Crystal record: KNa2Nb3S9 (P3m1)

This crystal was derived from LiNbO3 (R3c) by replacing Li by K, then replacing O by S, then replacing 66.7% of the K by Na in an ordered pattern.

How was it computed?
We optimised the atoms and lattice with plane-wave PBE in Quantum ESPRESSO, keeping the symmetry. We then ran the hybrid PBE0@PBE (GPAW) on the result. For comparison we relaxed it with the machine-learned potential PET-OMat-S+D3(BJ).

Computing times, on virtual CPUs of a shared server
Method | k-points | One run
PBE (Quantum ESPRESSO) | 5×5×3 | 3.9 min on 8 CPUs
PBE0@PBE (GPAW) | 3×3×2 | not given
PET-OMat-S+D3(BJ) | n/a | under 1 s on 1 CPU
One run is the wall time to compute the 15-atom cell from scratch, at fixed geometry with those k-points, plus any analysis of its bands, orbitals and charges, which differs between methods.

A machine-learned potential finds that this structure, once disturbed, distorts and gains at least 66 meV per atom. The formation energy's elemental references include the S8 molecule.

Where are the atoms?
The crystal is trigonal (P3m1). Its primitive cell in fractional coordinates:
a, b, c = 6.879, 6.879, 8.706 Å; α, β, γ = 90°, 90°, 60°
Na 0 0 0.5168
Na 0.6667 0.6667 0.1884
K 0.3333 0.3333 0.8156
S 0.3222 0.8389 0.8034
S 0.6571 0.1715 0.1398
S 0.9891 0.5055 0.4701
S 0.8389 0.3222 0.8034
S 0.1715 0.6571 0.1398
S 0.5055 0.9891 0.4701
S 0.8389 0.8389 0.8034
S 0.1715 0.1715 0.1398
S 0.5055 0.5055 0.4701
Nb 0 0 0.0257
Nb 0.3333 0.3333 0.3549
Nb 0.6667 0.6667 0.6898

What does the calculation predict?
Property | Method and value
Band gap (eV) | PBE gives 0.47, PBE0@PBE gives 2.04
Formation energy (eV/atom) | PBE gives −0.896, PET-OMat-S+D3(BJ) gives −0.950
Volume per atom (Å³) | PBE gives 23.78, PET-OMat-S+D3(BJ) gives 23.00

In PBE the gap is indirect; the valence edge is mainly S p; the conduction edge is mainly Nb d.

What is known of its stability?
At 0 K, PET-OMat-S+D3(BJ) finds it unstable, with imaginary vibration at the zone centre (down to 88i cm⁻¹).